Au4Zn (I4/mmm)

This crystal was modelled from Au4Cu (I4/mmm) by replacing Cu by Zn.

Method
We optimised the atoms and lattice with plane-wave r2SCAN, keeping the symmetry. For comparison we relaxed it with PBEsol.

Computing times, on virtual CPUs of a shared AMD EPYC server
Method | k-points | One run
r2SCAN | 12×12×12 | 65 s on 1 CPU
PBEsol | 12×12×12 | 34 s on 1 CPU
r2SCAN+D4+SOC | 12×12×12 | 64 s on 2 CPUs
One run is the wall time to compute the 5-atom cell from scratch, at fixed geometry with those k-points, plus any analysis of its bands, orbitals and charges, which differs between methods.

The plasma energy is the unscreened one, from the bands' slopes on the Fermi surface, which was sampled on a fine grid of its own, and not on the k-mesh. It is not the plasmon's energy, which is shifted by transitions between bands. Among metals that have been measured, Drude fits to optical data mostly come within 10% of such values for simple and noble metals. They are up to about 40% lower for transition metals and their compounds, and lower still for strongly correlated ones. The mean over directions is a root mean square. Spin-orbit coupling can matter with Au: in tests on metals with 5d elements, it lowered the plasma energy by 5% typically and 17% at most. The resistivity is only the part that phonons cause in a perfect, ordered crystal, by the Boltzmann equation with harmonic phonons and no thermal expansion. In tests, half of 74 compounds measured 1.1 to 2 times r2SCAN's value, or 1.2 to 2.1 times PBEsol's, in part from their defects. A quarter measured more, carbides often several times as much, and a few about a third less than was computed. Spin-orbit coupling is left out, and can matter with Au: in tests with Ta, W, Re, Ir and Pt, leaving it out put the resistivity 4 to 36% low. The mean over directions is the inverse of the mean conductivity, and is near a polycrystal's value.

Structure
The crystal is tetragonal (I4/mmm). Its primitive cell in POSCAR format:
Au4Zn
1.0
0 -2.9837 0
-2.9837 0 0
1.4919 -1.4919 -9.4128
Zn Au
1 4
Direct
0 0 0
0.1975 0.8025 0.605
0.8025 0.1975 0.395
0.4104 0.5896 0.1792
0.5896 0.4104 0.8208

Properties
Method | Formation energy (eV/atom) | Volume per atom (Å³) | Resistivity from phonons at 300 K (mean over directions), in μΩ cm | Drude plasma energy (mean over directions), in eV
r2SCAN | −0.102 | 16.76 | 6.68 | 8.41
PBEsol | −0.102 | 16.31 | 5.59 | 8.30

It has no band gap in r2SCAN. The hybrid HSE06 in a DFT program has no result, as its relaxation didn't settle in 14 steps.

Stability
At 0 K, r2SCAN finds no imaginary vibration in a supercell of 625 atoms.